Relaxed structures: Hf3TiTa4Si4

A uniaxial stress strained Hf3TiTa4Si4 along [010]. Positive strain is tensile. Indices refer to the conventional cell of the ordered crystal (Amm2). On the tetragonal axes of the simpler crystal in which Hf and Ti aren't told apart, [010] is of the type <110>. The atoms and the rest of the lattice relaxed, so that the only stress is the imposed one.

Hf3TiTa4Si4 (Amm2), relaxed in BEEF-vdW (VASP):
{"group": "Amm2", "cell": {"a": 5.406, "b": 5.405, "c": 14.479}, "sites": [["Hf", "2a", 0, 0, 0.1777], ["Hf", "2b", 0.5, 0, 0.3222], ["Hf", "2b", 0.5, 0, 0.678], ["Si", "2a", 0, 0, 0.3645], ["Si", "2a", 0, 0, 0.6371], ["Si", "2b", 0.5, 0, 0.134], ["Si", "2b", 0.5, 0, 0.8647], ["Ta", "8f", 0.2496, 0.25, 0.9994], ["Ti", "2a", 0, 0, 0.824]]}

Hf3TiTa4Si4 (Amm2), -1% uniaxial strain along [010], relaxed in r2SCAN (VASP):
{"group": "Amm2", "cell": {"a": 5.385, "b": 5.33, "c": 14.482}, "sites": [["Hf", "2a", 0, 0, 0.1782], ["Hf", "2b", 0.5, 0, 0.3219], ["Hf", "2b", 0.5, 0, 0.6784], ["Si", "2a", 0, 0, 0.3645], ["Si", "2a", 0, 0, 0.6368], ["Si", "2b", 0.5, 0, 0.1341], ["Si", "2b", 0.5, 0, 0.8647], ["Ta", "8f", 0.2496, 0.25, 0.9995], ["Ti", "2a", 0, 0, 0.8236]]}

Hf3TiTa4Si4 (Amm2), -1% uniaxial strain along [010], relaxed in PBEsol (GPAW):
{"group": "Amm2", "cell": {"a": 5.357, "b": 5.302, "c": 14.425}, "sites": [["Hf", "2a", 0, 0, 0.8218], ["Hf", "2b", 0.5, 0, 0.3216], ["Hf", "2b", 0.5, 0, 0.6783], ["Si", "2a", 0, 0, 0.3628], ["Si", "2a", 0, 0, 0.6356], ["Si", "2b", 0.5, 0, 0.1354], ["Si", "2b", 0.5, 0, 0.8659], ["Ta", "8f", 0.2495, 0.25, 0.5005], ["Ti", "2a", 0, 0, 0.1763]]}

Hf3TiTa4Si4 (Amm2), -1% uniaxial strain along [010], relaxed in BEEF-vdW (VASP):
{"group": "Amm2", "cell": {"a": 5.407, "b": 5.351, "c": 14.516}, "sites": [["Hf", "2a", 0, 0, 0.1782], ["Hf", "2b", 0.5, 0, 0.3217], ["Hf", "2b", 0.5, 0, 0.6785], ["Si", "2a", 0, 0, 0.3644], ["Si", "2a", 0, 0, 0.6371], ["Si", "2b", 0.5, 0, 0.134], ["Si", "2b", 0.5, 0, 0.8647], ["Ta", "8f", 0.2496, 0.25, 0.4994], ["Ti", "2a", 0, 0, 0.8235]]}

Hf3TiTa4Si4 (Amm2), -2% uniaxial strain along [010], relaxed in r2SCAN (VASP):
{"group": "Amm2", "cell": {"a": 5.386, "b": 5.276, "c": 14.52}, "sites": [["Hf", "2a", 0, 0, 0.1787], ["Hf", "2b", 0.5, 0, 0.3214], ["Hf", "2b", 0.5, 0, 0.6789], ["Si", "2a", 0, 0, 0.3644], ["Si", "2a", 0, 0, 0.6368], ["Si", "2b", 0.5, 0, 0.1341], ["Si", "2b", 0.5, 0, 0.8647], ["Ta", "8f", 0.2496, 0.25, 0.4995], ["Ti", "2a", 0, 0, 0.8231]]}

Hf3TiTa4Si4 (Amm2), -2% uniaxial strain along [010], relaxed in PBEsol (GPAW):
{"group": "Amm2", "cell": {"a": 5.359, "b": 5.248, "c": 14.461}, "sites": [["Hf", "2a", 0, 0, 0.1787], ["Hf", "2b", 0.5, 0, 0.3212], ["Hf", "2b", 0.5, 0, 0.6788], ["Si", "2a", 0, 0, 0.3643], ["Si", "2a", 0, 0, 0.6372], ["Si", "2b", 0.5, 0, 0.134], ["Si", "2b", 0.5, 0, 0.8647], ["Ta", "8f", 0.2495, 0.25, 0.4995], ["Ti", "2a", 0, 0, 0.8232]]}

Hf3TiTa4Si4 (Amm2), -2% uniaxial strain along [010], relaxed in BEEF-vdW (VASP):
{"group": "Amm2", "cell": {"a": 5.408, "b": 5.297, "c": 14.552}, "sites": [["Hf", "2a", 0, 0, 0.8212], ["Hf", "2b", 0.5, 0, 0.3211], ["Hf", "2b", 0.5, 0, 0.6787], ["Si", "2a", 0, 0, 0.363], ["Si", "2a", 0, 0, 0.6356], ["Si", "2b", 0.5, 0, 0.1352], ["Si", "2b", 0.5, 0, 0.866], ["Ta", "8f", 0.2496, 0.25, 0.5005], ["Ti", "2a", 0, 0, 0.1769]]}

Hf3TiTa4Si4 (Amm2), -3% uniaxial strain along [010], relaxed in r2SCAN (VASP):
{"group": "Amm2", "cell": {"a": 5.388, "b": 5.222, "c": 14.557}, "sites": [["Hf", "2a", 0, 0, 0.8208], ["Hf", "2b", 0.5, 0, 0.3206], ["Hf", "2b", 0.5, 0, 0.6791], ["Si", "2a", 0, 0, 0.3633], ["Si", "2a", 0, 0, 0.6356], ["Si", "2b", 0.5, 0, 0.1352], ["Si", "2b", 0.5, 0, 0.8659], ["Ta", "8f", 0.2496, 0.25, 0.5005], ["Ti", "2a", 0, 0, 0.1774]]}

Hf3TiTa4Si4 (Amm2), -3% uniaxial strain along [010], relaxed in PBEsol (GPAW):
{"group": "Amm2", "cell": {"a": 5.361, "b": 5.194, "c": 14.497}, "sites": [["Hf", "2a", 0, 0, 0.8208], ["Hf", "2b", 0.5, 0, 0.3206], ["Hf", "2b", 0.5, 0, 0.6793], ["Si", "2a", 0, 0, 0.3629], ["Si", "2a", 0, 0, 0.6358], ["Si", "2b", 0.5, 0, 0.1352], ["Si", "2b", 0.5, 0, 0.866], ["Ta", "8f", 0.2495, 0.2499, 0.5005], ["Ti", "2a", 0, 0, 0.1773]]}

Hf3TiTa4Si4 (Amm2), -3% uniaxial strain along [010], relaxed in BEEF-vdW (VASP):
{"group": "Amm2", "cell": {"a": 5.409, "b": 5.243, "c": 14.589}, "sites": [["Hf", "2a", 0, 0, 0.8207], ["Hf", "2b", 0.5, 0, 0.3206], ["Hf", "2b", 0.5, 0, 0.6792], ["Si", "2a", 0, 0, 0.3631], ["Si", "2a", 0, 0, 0.6357], ["Si", "2b", 0.5, 0, 0.1352], ["Si", "2b", 0.5, 0, 0.866], ["Ta", "8f", 0.2495, 0.2499, 0.5005], ["Ti", "2a", 0, 0, 0.1774]]}

Hf3TiTa4Si4 (Amm2), -3% uniaxial strain along [010], other dimensions held, relaxed in r2SCAN (VASP):
{"group": "Amm2", "cell": {"a": 5.384, "b": 5.222, "c": 14.444}, "sites": [["Hf", "2a", 0, 0, 0.8211], ["Hf", "2b", 0.5, 0, 0.321], ["Hf", "2b", 0.5, 0, 0.6788], ["Si", "2a", 0, 0, 0.3629], ["Si", "2a", 0, 0, 0.6358], ["Si", "2b", 0.5, 0, 0.1354], ["Si", "2b", 0.5, 0, 0.8658], ["Ta", "8f", 0.2495, 0.25, 0.5005], ["Ti", "2a", 0, 0, 0.1771]]}

Hf3TiTa4Si4 (Amm2), -3% uniaxial strain along [010], other dimensions held, relaxed in PBEsol (GPAW):
{"group": "Amm2", "cell": {"a": 5.356, "b": 5.194, "c": 14.389}, "sites": [["Hf", "2a", 0, 0, 0.8211], ["Hf", "2b", 0.5, 0, 0.321], ["Hf", "2b", 0.5, 0, 0.679], ["Si", "2a", 0, 0, 0.3625], ["Si", "2a", 0, 0, 0.636], ["Si", "2b", 0.5, 0, 0.1354], ["Si", "2b", 0.5, 0, 0.8658], ["Ta", "8f", 0.2494, 0.2499, 0.5005], ["Ti", "2a", 0, 0, 0.177]]}

Hf3TiTa4Si4 (Amm2), -3% uniaxial strain along [010], other dimensions held, relaxed in BEEF-vdW (VASP):
{"group": "Amm2", "cell": {"a": 5.406, "b": 5.243, "c": 14.479}, "sites": [["Hf", "2a", 0, 0, 0.821], ["Hf", "2b", 0.5, 0, 0.3209], ["Hf", "2b", 0.5, 0, 0.6789], ["Si", "2a", 0, 0, 0.3627], ["Si", "2a", 0, 0, 0.6359], ["Si", "2b", 0.5, 0, 0.1354], ["Si", "2b", 0.5, 0, 0.8659], ["Ta", "8f", 0.2495, 0.2499, 0.5006], ["Ti", "2a", 0, 0, 0.1771]]}
